Relaxed structures: La4SiAs2Se

In La4SiAs2Se, one Si atom in 4 was replaced by P, Sb or Bi. All runs used one cell of 32 atoms, in which the atoms and the lattice relaxed.

P substituting for Si in La4SiAs2Se (P2/m), 1 in 4, relaxed in r2SCAN:
{"group": "C2/m", "cell": {"a": 15.135, "b": 17.492, "c": 8.76, "beta": 125.29}, "sites": [["As", "2c", 0, 0, 0.5], ["As", "2d", 0, 0.5, 0.5], ["As", "4h", 0, 0.249, 0.5], ["As", "8j", 0.2493, 0.1245, 0.0007], ["La", "4i", 0.2475, 0, 0.2407], ["La", "4i", 0.2477, 0.5, 0.2417], ["La", "8j", 0.0018, 0.3749, 0.7527], ["La", "8j", 0.0021, 0.1244, 0.7555], ["La", "8j", 0.2488, 0.2503, 0.2427], ["P", "2a", 0, 0, 0], ["Se", "8j", 0.2493, 0.1245, 0.498], ["Si", "2b", 0, 0.5, 0], ["Si", "4g", 0, 0.2494, 0]]}

P substituting for Si in La4SiAs2Se (P2/m), 1 in 4, relaxed in PBEsol:
{"group": "C2/m", "cell": {"a": 14.91, "b": 17.209, "c": 8.62, "beta": 125.28}, "sites": [["As", "2c", 0, 0, 0.5], ["As", "2d", 0, 0.5, 0.5], ["As", "4h", 0, 0.249, 0.5], ["As", "8j", 0.2494, 0.1247, 0.0006], ["La", "4i", 0.247, 0, 0.2417], ["La", "4i", 0.2486, 0.5, 0.2438], ["La", "8j", 0.0015, 0.3748, 0.7508], ["La", "8j", 0.0017, 0.1238, 0.7551], ["La", "8j", 0.2498, 0.2504, 0.245], ["P", "2a", 0, 0, 0], ["Se", "8j", 0.2495, 0.1246, 0.4984], ["Si", "2b", 0, 0.5, 0], ["Si", "4g", 0, 0.2498, 0]]}

Sb substituting for Si in La4SiAs2Se (P2/m), 1 in 4, relaxed in r2SCAN:
{"group": "C2/m", "cell": {"a": 15.223, "b": 17.586, "c": 8.806, "beta": 125.31}, "sites": [["As", "2c", 0, 0, 0.5], ["As", "2d", 0, 0.5, 0.5], ["As", "4h", 0, 0.2524, 0.5], ["As", "8j", 0.2498, 0.1249, 0.4999], ["La", "4i", 0.2435, 0.5, 0.7355], ["La", "4i", 0.2481, 0.5, 0.2539], ["La", "8j", 0.0017, 0.3753, 0.2483], ["La", "8j", 0.0023, 0.1291, 0.2578], ["La", "8j", 0.2475, 0.2495, 0.2537], ["Sb", "2a", 0, 0, 0], ["Se", "8j", 0.2496, 0.1249, 0.0001], ["Si", "2b", 0, 0.5, 0], ["Si", "4g", 0, 0.2501, 0]]}

Sb substituting for Si in La4SiAs2Se (P2/m), 1 in 4, relaxed in PBEsol:
{"group": "C2/m", "cell": {"a": 14.986, "b": 17.292, "c": 8.667, "beta": 125.25}, "sites": [["As", "2c", 0, 0, 0.5], ["As", "2d", 0, 0.5, 0.5], ["As", "4h", 0, 0.253, 0.5], ["As", "8j", 0.2498, 0.1249, 0.4999], ["La", "4i", 0.2438, 0.5, 0.7375], ["La", "4i", 0.249, 0.5, 0.2536], ["La", "8j", 0.0014, 0.3754, 0.2497], ["La", "8j", 0.0019, 0.1288, 0.2579], ["La", "8j", 0.2487, 0.2496, 0.2536], ["Sb", "2a", 0, 0, 0], ["Se", "8j", 0.2497, 0.1249, 0.9999], ["Si", "2b", 0, 0.5, 0], ["Si", "4g", 0, 0.2504, 0]]}

Bi substituting for Si in La4SiAs2Se (P2/m), 1 in 4, relaxed in r2SCAN:
{"group": "C2/m", "cell": {"a": 15.236, "b": 17.603, "c": 8.815, "beta": 125.29}, "sites": [["As", "2c", 0, 0, 0.5], ["As", "2d", 0, 0.5, 0.5], ["As", "4h", 0, 0.2531, 0.5], ["As", "8j", 0.2499, 0.125, 0.5003], ["Bi", "2a", 0, 0, 0], ["La", "4i", 0.2417, 0.5, 0.7334], ["La", "4i", 0.2482, 0.5, 0.2539], ["La", "8j", 0.0017, 0.3754, 0.2478], ["La", "8j", 0.0024, 0.1301, 0.2596], ["La", "8j", 0.2471, 0.2493, 0.2534], ["Se", "8j", 0.2497, 0.1249, 0], ["Si", "2b", 0, 0.5, 0], ["Si", "4g", 0, 0.2501, 0]]}

Bi substituting for Si in La4SiAs2Se (P2/m), 1 in 4, relaxed in PBEsol:
{"group": "C2/m", "cell": {"a": 15.0, "b": 17.309, "c": 8.678, "beta": 125.23}, "sites": [["As", "2c", 0, 0, 0.5], ["As", "2d", 0, 0.5, 0.5], ["As", "4h", 0, 0.2538, 0.5], ["As", "8j", 0.2498, 0.125, 0.5002], ["Bi", "2a", 0, 0, 0], ["La", "4i", 0.2419, 0.5, 0.7353], ["La", "4i", 0.2491, 0.5, 0.2536], ["La", "8j", 0.0014, 0.3756, 0.249], ["La", "8j", 0.002, 0.1299, 0.26], ["La", "8j", 0.2484, 0.2494, 0.2533], ["Se", "8j", 0.2497, 0.1249, 0.9998], ["Si", "2b", 0, 0.5, 0], ["Si", "4g", 0, 0.2504, 0]]}
